Relaxed structures: HoAl2

In HoAl2, every Al atom was replaced by Mg or Ga. Each began in the structure of HoAl2, and the atoms and the lattice relaxed within its symmetry.

HoAl2 (Fd-3m), spin-polarized, not the ground state, relaxed in r2SCAN (VASP):
{"group": "Fd-3m", "origin": 2, "cell": {"a": 7.802}, "sites": [["Al", "16c", 0, 0, 0], ["Ho", "8b", 0.125, 0.125, 0.625]]}

HoMg2 (Fd-3m), spin-polarized, relaxed in PBEsol (VASP):
{"group": "Fd-3m", "origin": 2, "cell": {"a": 8.519}, "sites": [["Ho", "8b", 0.125, 0.125, 0.625], ["Mg", "16c", 0, 0, 0]]}

HoGa2 (Fd-3m), spin-polarized, relaxed in r2SCAN (VASP):
{"group": "Fd-3m", "origin": 2, "cell": {"a": 7.771}, "sites": [["Ga", "16c", 0, 0, 0], ["Ho", "8b", 0.125, 0.125, 0.625]]}

HoGa2 (Fd-3m), held on the lattice of HoAl2, spin-polarized, relaxed in PBEsol (VASP):
{"group": "Fd-3m", "origin": 2, "cell": {"a": 7.765}, "sites": [["Ga", "16d", 0, 0, 0.5], ["Ho", "8a", 0.125, 0.125, 0.125]]}

HoGa2 (Fd-3m), held on the lattice of HoAl2, spin-polarized, relaxed in r2SCAN (VASP):
{"group": "Fd-3m", "origin": 2, "cell": {"a": 7.801}, "sites": [["Ga", "16c", 0, 0, 0], ["Ho", "8b", 0.125, 0.125, 0.625]]}
